Crystal record: SnGe4SeTe4 (I4/mmm)

The starting structure is that of GeTe (Fm-3m), with 1/5 of the Ge replaced by Sn and 1/5 of the Te replaced by Se in one ordered arrangement.

r2SCAN: meta-GGA DFT (VASP), gave the structure
HSE06: hybrid DFT (VASP), at the r2SCAN geometry
PBEsol: plane-wave DFT (VASP), relaxed for itself
PET-MAD-S 1.6: machine-learned potential, relaxed for itself

Computing times, on virtual CPUs of a shared AMD EPYC server
Method | k-points | One run
r2SCAN (VASP) | 8×8×8 | 4.6 min on 16 CPUs
PBEsol (VASP) | 8×8×8 | 3.8 min on 2 CPUs
TASK (VASP) | 8×8×8 | 5.4 min on 4 CPUs
HSE06 (VASP) | 4×4×4 | 36 min on 16 CPUs
PET-MAD-S 1.6 | n/a | under 1 s on 1 CPU
One run is the wall time to compute the 10-atom cell from scratch, at fixed geometry with those k-points, plus any analysis of its bands, orbitals and charges, which differs between methods.

A machine-learned potential finds that this structure, once disturbed, distorts and gains at least 18 meV per atom. Spin-orbit coupling is left out of the properties listed below, though the crystal holds Te.

The crystal is tetragonal (I4/mmm). Its primitive cell in fractional coordinates:
a, b, c = 4.227, 4.227, 15.276 Å; α, β, γ = 97.95°, 82.05°, 90°
Ge 0.9005 0.0995 0.199
Ge 0.2996 0.7004 0.4007
Ge 0.7004 0.2996 0.5993
Ge 0.0995 0.9005 0.801
Se 0 0 0
Sn 0.5 0.5 0
Te 0.8011 0.1989 0.3978
Te 0.1989 0.8011 0.6022
Te 0.6031 0.3969 0.7937
Te 0.3969 0.6031 0.2063

Sn has 4 Se at 2.99 and 2 Te at 3.09 Å.

Band gap (eV): r2SCAN gives 0.10, HSE06 gives 0.40, PBEsol gives 0.05
Formation energy (eV/atom): r2SCAN gives −0.071, PBEsol gives −0.149, PET-MAD-S 1.6 gives −0.085
Volume per atom (Å³): r2SCAN gives 26.77, PBEsol gives 25.87, PET-MAD-S 1.6 gives 26.85

The r2SCAN gap is so narrow that the bands may be crossed or inverted.

At 0 K, PET-MAD-S 1.6 finds it unstable, with imaginary vibration at the zone centre (down to 98i cm⁻¹).